Ti2Sn3S7Se3 (P3m1)

The starting structure is that of SnS2 (P-3m1), with 3/10 of the S replaced by Se and 2/5 of the Sn replaced by Ti in one ordered arrangement.

How was it computed?
Our DFT code relaxed the cell in rVV10, with our DFT code's soft PAW datasets, plane waves to 420 eV, Gaussian smearing of 0.02 eV. A copy was also relaxed with the hybrid HSE06+D3(BJ) (our DFT code).

Computing times, on virtual CPUs of a shared AMD EPYC server
Method | k-points | One run
rVV10 (our DFT code) | 9×9×1 | 46 s on 1 CPU
r2SCAN+D3(BJ) (our DFT code) | 9×9×1 | 39 s on 1 CPU
SCAN+rVV10 (VASP) | 9×9×1 | not given
revPBE0 (our DFT code) | 5×5×1 | 2.1 min on 2 CPUs
HSE06+D3(BJ) (our DFT code) | 4×4×1 | 64 s on 2 CPUs
One run is the wall time to compute the 15-atom cell from scratch, at fixed geometry with those k-points, plus any analysis of its bands, orbitals and charges, which differs between methods. Semilocal runs correct the energies, forces and stresses of HSE06+D3(BJ) (our DFT code) for a coarse k-mesh, and a single run's time leaves them out.

The formation energy's elemental references include the S8 molecule. HSE06+D3(BJ) (our DFT code): In tests on layered crystals, this functional made a layer's own lattice about 1% too small, and put the layers about 3% too close. The HSE06+D3(BJ) k-mesh is coarse, which can put its gap about 0.05 eV off. The geometry comes from the rVV10 functional, which tends to make lattice constants too large, by up to about 3%.

What does the calculation predict?
Band gap (eV): rVV10 gives 0.14, HSE06+D3(BJ) gives 0.70
Formation energy (eV/atom): rVV10 gives −0.758, HSE06+D3(BJ) gives −0.908
Volume per atom (Å³): rVV10 gives 23.08, HSE06+D3(BJ) gives 21.19
Bulk modulus (GPa): rVV10 gives 37

revPBE0 typically makes a semiconductor's gap 0.6 eV too wide. The hybrid revPBE0 in our DFT code disagrees on the band gap, giving 1.56 eV.

What is known of its stability?
At 0 K, rVV10 finds no imaginary vibration at the zone centre.

Where are the atoms?
The crystal is trigonal (P3m1). Its primitive cell in POSCAR format:
Ti2Sn3S7Se3
1.0
1.8393 0 3.1858
1.8393 0 -3.1858
0 29.5443 0
S Ti Se Sn
7 2 3 3
Direct
0.3333 0.6667 0.2529
0.6667 0.3333 0.351
0.3333 0.6667 0.4532
0.6667 0.3333 0.5517
0.3333 0.6667 0.654
0.3333 0.6667 0.8486
0.6667 0.3333 0.9468
0 0 0.9892
0 0 0.8061
0.3333 0.6667 0.0424
0.6667 0.3333 0.1446
0.6667 0.3333 0.753
0 0 0.2015
0 0 0.4021
0 0 0.6028